Crystal record: LuScRh2Te2 (P-4m2)

This crystal was built from ScRhTe (F-43m) by replacing 50% of the Sc by Y in an ordered pattern, then replacing Y by Lu.

Method
We optimised the atoms and lattice with plane-wave r2SCAN in VASP, keeping the symmetry. We then ran the hybrid HSE06 (VASP) on the result. For comparison we relaxed it with PBEsol (VASP).

Computing times, on virtual CPUs of a shared Intel Xeon server
Method | k-points | One run
r2SCAN (VASP) | 8×8×6 | not given
r2SCAN (GPAW) | 8×8×6 | 3.3 min on 8 CPUs
PBEsol (VASP) | 8×8×6 | not given
SCAN+rVV10 (VASP) | 8×8×6 | not given
MS2 (GPAW) | 8×8×6 | 3.7 min on 8 CPUs
HSE06 (VASP) | 8×8×6 | not given
SCAN0 (VASP) | 4×4×3 | not given
One run is the wall time to compute the 6-atom cell from scratch, at fixed geometry with those k-points, plus any analysis of its bands, orbitals and charges, which differs between methods. HSE06 (VASP) takes its exact exchange from every second k-point along each axis. Semilocal runs correct the energies, forces and stresses of SCAN0 (VASP) for a coarse k-mesh, and a single run's time leaves them out.

Spin-orbit coupling is left out of the properties listed below, though the crystal holds Te.

Properties
Band gap (eV): r2SCAN gives 0.31, HSE06 gives 0.53, PBEsol gives 0.07
Formation energy (eV/atom): r2SCAN gives −1.190, PBEsol gives −1.078
Volume per atom (Å³): r2SCAN gives 21.39, PBEsol gives 20.86
Harmonic-mean electron mass (m_e): r2SCAN gives 0.101
Harmonic-mean hole mass (m_e): r2SCAN gives 0.14

In r2SCAN the gap is direct; the conduction edge is mainly Te s and Rh s. SCAN0 typically makes a semiconductor's gap 0.7 eV too wide. The hybrid SCAN0 in the program VASP disagrees on the band gap, giving 1.29 eV.

Stability
At 0 K, local-orbital PBEsol in the program SIESTA finds no imaginary vibration at the zone centre.

Structure
data_LuScRh2Te2
_symmetry_space_group_name_H-M 'P-4m2'
_symmetry_Int_Tables_number 115
_cell_length_a 4.494
_cell_length_b 4.494
_cell_length_c 6.354
_cell_angle_alpha 90
_cell_angle_beta 90
_cell_angle_gamma 90
loop_
_atom_site_label
_atom_site_fract_x
_atom_site_fract_y
_atom_site_fract_z
Sc1 0 0 0
Lu1 0.5 0.5 0.5
Rh1 0 0.5 0.2424
Te1 0 0 0.5
Te2 0.5 0.5 0